Crystal record: LiSb3O8 (C2/m)

LiSb3O8 was built from CuAs3O8 (C2/m) by replacing Cu by Li, then replacing As by Sb.

We optimised the atoms and lattice with plane-wave r2SCAN in VASP, keeping the symmetry. We then ran the hybrid HSE06 (VASP) on the result. For comparison we relaxed it with PBEsol (VASP).

Computing times, on virtual CPUs of a shared Intel Xeon server
Method | k-points | One run
r2SCAN (VASP) | 7×7×5 | 4.5 min on 2 CPUs
PBEsol (VASP) | 7×7×5 | 3.8 min on 1 CPU
SCAN (VASP) | 7×7×5 | 12 min on 1 CPU
mBEEF (VASP) | 7×7×5 | 2.9 min on 4 CPUs
B3PW91 (VASP) | 4×4×3 | 6.1 min on 12 CPUs
HSE06 (VASP) | 8×8×6 | 94 min on 16 CPUs
One run is the wall time to compute the 12-atom cell from scratch, at fixed geometry with those k-points, plus any analysis of its bands, orbitals and charges, which differs between methods. HSE06 (VASP) takes its exact exchange from every second k-point along each axis.

Spin-orbit coupling is left out of the properties listed below, though the crystal holds Sb.

The crystal is monoclinic (C2/m). Its primitive cell in POSCAR format:
LiSb3O8
1.0
2.0595 -4.7421 0.0977
5.1697 -0.0612 0.0977
-0.3648 0.2424 6.4365
O Li Sb
8 1 3
Direct
0.2248 0.2248 0.4828
0.7752 0.7752 0.5172
0.2271 0.2271 0.9899
0.7729 0.7729 0.0101
0.7719 0.2594 0.7239
0.2281 0.7406 0.2761
0.7406 0.2281 0.2761
0.2594 0.7719 0.7239
0 0 0
0 0 0.5
0.3388 0.3388 0.2369
0.6612 0.6612 0.7631

Method | Band gap (eV) | Formation energy (eV/atom) | Volume per atom (Å³) | Harmonic-mean electron mass (m_e)
r2SCAN | 0.92 | −1.445 | 13.10 | 0.366
HSE06 | 1.99 | n/a | n/a | n/a
PBEsol | 0.33 | −1.334 | 13.20 | 0.294

In r2SCAN the gap is nearly direct; the valence edge is mainly O p; the conduction edge is mainly O p, Sb s and O s. The machine-learned potential SevenNet-0 disagrees on the volume per atom, giving 14.65 Å³. mBEEF in the program VASP disagrees on the volume per atom, giving 14.43 Å³.

A sample of this composition has been made, with a cell that fits P21/c (Lopes et al., 2000).

At 0 K, the machine-learned potential SevenNet-0 finds it unstable, with imaginary vibration in a supercell of 48 atoms (down to 64i cm⁻¹).